NaSbP2 (Fd-3m)

NaSbP2 was modelled from CsSbP2 (Fd-3m; itself made from CsNbN2 by substitution) by replacing Cs by Na.

Method
GPAW relaxed the cell in PBE, with GPAW's PBE PAW data sets, plane waves to 550 eV, Gaussian smearing of 0.1 eV. A copy was also relaxed with the machine-learned potential SevenNet-l3i5 and LDA (VASP).

Computing times, on virtual CPUs of a shared server
Method | k-points | One run
PBE (GPAW) | 6×6×6 | 4.5 min on 2 CPUs
LDA (VASP) | 6×6×6 | not given
r2SCAN (VASP) | 6×6×6 | not given
SevenNet-l3i5 | n/a | under 1 s on 1 CPU
One run is the wall time to compute the 8-atom cell from scratch, at fixed geometry with those k-points, plus any analysis of its bands, orbitals and charges, which differs between methods.

A machine-learned potential finds that this structure, once disturbed, distorts and gains at least 792 meV per atom. The density of states is a broadened average over interpolated bands, and can be 20% or more from the value at the Fermi level itself. The formation energy's elemental references include orthorhombic P. The k-mesh alone can make changes of about 3% in the density of states, so its trend here is hardly resolved.

Structure
{"space_group": "Fd-3m (No. 227, origin choice 1)", "abc_angstrom": [11.45, 11.45, 11.45], "angles": [90, 90, 90], "sites": [["P", "16c", 0.125, 0.125, 0.125], ["Sb", "8a", 0, 0, 0], ["Na", "8b", 0, 0, 0.5]]}

Properties
Property | PBE | SevenNet-l3i5 | LDA
Formation energy (eV/atom) | 0.810 | 0.877 | 0.961
Volume per atom (Å³) | 46.91 | 40.99 | 45.13
Bulk modulus (GPa) | n/a | 71 | n/a
Density of states at E_F (states/eV per atom) | 0.96 | n/a | 0.89

It has no band gap in PBE, and the states at the Fermi level are mainly P p.

Stability
At 0 K, SevenNet-l3i5 finds it unstable, with imaginary vibration at the zone centre (down to 147i cm⁻¹). In PBE it is unstable against its elements.